Crystal record: TlInAsCl (Fmmm)

TlInAsCl was built from TlInAsI (Fmmm; itself made from TlInTe2 by substitution) by replacing I by Cl.

We optimised the atoms and lattice with plane-wave PBE in GPAW, keeping the symmetry. For comparison we relaxed it with the machine-learned potential PET-OMat-S.

Computing times, on virtual CPUs of a shared server
Method | k-points | One run
PBE (GPAW) | 7×7×7 | 3.3 min on 8 CPUs
PET-OMat-S | n/a | under 1 s on 1 CPU
One run is the wall time to compute the 8-atom cell from scratch, at fixed geometry with those k-points, plus any analysis of its bands, orbitals and charges, which differs between methods.

The density of states is a broadened average over interpolated bands, and can be 20% or more from the value at the Fermi level itself.

The crystal is orthorhombic (Fmmm). Its primitive cell in POSCAR format:
TlInAsCl
1.0
0 6.1133 5.4965
3.5446 0 5.4965
3.5446 6.1133 0
As In Cl Tl
2 2 2 2
Direct
0.6779 0.3221 0.6779
0.3221 0.6779 0.3221
0.7171 0.2829 0.2829
0.2829 0.7171 0.7171
0.1605 0.1605 0.8395
0.8395 0.8395 0.1605
0.75 0.75 0.75
0.25 0.25 0.25

At 0 K, local-orbital LDA in the program CP2K finds no imaginary vibration at the zone centre.

Formation energy (eV/atom): PBE gives −0.368, PET-OMat-S gives −0.452
Volume per atom (Å³): PBE gives 29.78, PET-OMat-S gives 29.60
Bulk modulus (GPa): PET-OMat-S gives 21
Density of states at E_F (states/eV per atom): PBE gives 0.18
Highest phonon at Γ (cm⁻¹): PET-OMat-S gives 213

It has no band gap in PBE. Local-orbital LDA in the program CP2K disagrees on the volume per atom, giving 25.72 Å³.